Relaxed structures: FeCoB2

Biaxial strain was applied to FeCoB2 in the (100) plane. Positive strain is tensile. Indices refer to the conventional cell of the ordered crystal (Amm2). The atoms and the rest of the lattice relaxed, so that the only stress is the imposed one.

FeCoB2 (Amm2), spin-polarized, relaxed in PBEsol (GPAW):
{"group": "Amm2", "cell": {"a": 3.001, "b": 2.831, "c": 7.255}, "sites": [["B", "2a", 0, 0, 0.4261], ["B", "2b", 0.5, 0, 0.5724], ["Co", "2b", 0.5, 0, 0.8617], ["Fe", "2a", 0, 0, 0.1398]]}

FeCoB2 (Amm2), +1% biaxial strain in the (100) plane, spin-polarized, relaxed in PBEsol (GPAW):
{"group": "Amm2", "cell": {"a": 2.967, "b": 2.859, "c": 7.328}, "sites": [["B", "2a", 0, 0, 0.4261], ["B", "2b", 0.5, 0, 0.5721], ["Co", "2b", 0.5, 0, 0.8619], ["Fe", "2a", 0, 0, 0.1399]]}

FeCoB2 (Amm2), +2% biaxial strain in the (100) plane, spin-polarized, relaxed in PBEsol (GPAW):
{"group": "Amm2", "cell": {"a": 2.937, "b": 2.887, "c": 7.401}, "sites": [["B", "2a", 0, 0, 0.4261], ["B", "2b", 0.5, 0, 0.572], ["Co", "2b", 0.5, 0, 0.8621], ["Fe", "2a", 0, 0, 0.1399]]}

FeCoB2 (Amm2), +3% biaxial strain in the (100) plane, spin-polarized, relaxed in PBEsol (GPAW):
{"group": "Amm2", "cell": {"a": 2.908, "b": 2.916, "c": 7.473}, "sites": [["B", "2a", 0, 0, 0.574], ["B", "2b", 0.5, 0, 0.4281], ["Co", "2b", 0.5, 0, 0.1378], ["Fe", "2a", 0, 0, 0.8602]]}

FeCoB2 (Amm2), +3% biaxial strain in the (100) plane, other dimensions held, spin-polarized, relaxed in PBEsol (GPAW):
{"group": "Amm2", "cell": {"a": 3.0, "b": 2.916, "c": 7.473}, "sites": [["B", "2a", 0, 0, 0.4268], ["B", "2b", 0.5, 0, 0.571], ["Co", "2b", 0.5, 0, 0.8628], ["Fe", "2a", 0, 0, 0.1394]]}
